Monoclinic Pt2AuZn6 from first principles

The starting structure is a calculated one from the Alexandria database (agm005722247).

How was it computed?
Structure relaxed by r2SCAN in our DFT code. Relaxed separately: PBEsol (our DFT code) and the machine-learned potential MACE-MPA-0.

Computing times, on virtual CPUs of a shared AMD EPYC server
Method | k-points | One run
r2SCAN (our DFT code) | 10×10×4 | 97 s on 1 CPU
r2SCAN (VASP) | 10×10×4 | not given
PBEsol (our DFT code) | 10×10×4 | 63 s on 1 CPU
r2SCAN+SOC (our DFT code) | 10×10×4 | 82 s on 4 CPUs
HSE06 (our DFT code) | 10×10×4 | 64 s on 8 CPUs
HSE12s (our DFT code) | 10×10×4 | 74 s on 8 CPUs
MACE-MPA-0 | n/a | under 1 s on 1 CPU
One run is the wall time to compute the 9-atom cell from scratch, at fixed geometry with those k-points, plus any analysis of its bands, orbitals and charges, which differs between methods.

The density of states is a broadened average over interpolated bands, and can be 20% or more from the value at the Fermi level itself.

Where are the atoms?
The crystal is monoclinic, C2/m (No. 12), with a = 8.549 Å, b = 3.841 Å, c = 8.269 Å, β = 107.1°. Its sites are Zn 4i (0.003, 0, 0.332), 4i (0.335, 0, 0.112), 4i (0.335, 0, 0.442); Pt 4i (0.678, 0, 0.239); Au 2a (0, 0, 0).

What is known of its stability?
At 0 K, PBEsol finds no imaginary vibration at the zone centre.

What does the calculation predict?
Formation energy (eV/atom): r2SCAN gives −0.365, PBEsol gives −0.340, MACE-MPA-0 gives −0.342
Volume per atom (Å³): r2SCAN gives 14.42, PBEsol gives 14.20, MACE-MPA-0 gives 14.89
Bulk modulus (GPa): PBEsol gives 149, MACE-MPA-0 gives 113
Density of states at E_F (states/eV per atom): r2SCAN gives 0.25, PBEsol gives 0.25
Shear modulus (GPa): PBEsol gives 47, MACE-MPA-0 gives 34
Debye temperature from elasticity (K): PBEsol gives 267, MACE-MPA-0 gives 229
Highest phonon at Γ (cm⁻¹): PBEsol gives 196, MACE-MPA-0 gives 171

It has no band gap in r2SCAN. It has none in HSE06 or HSE12s either.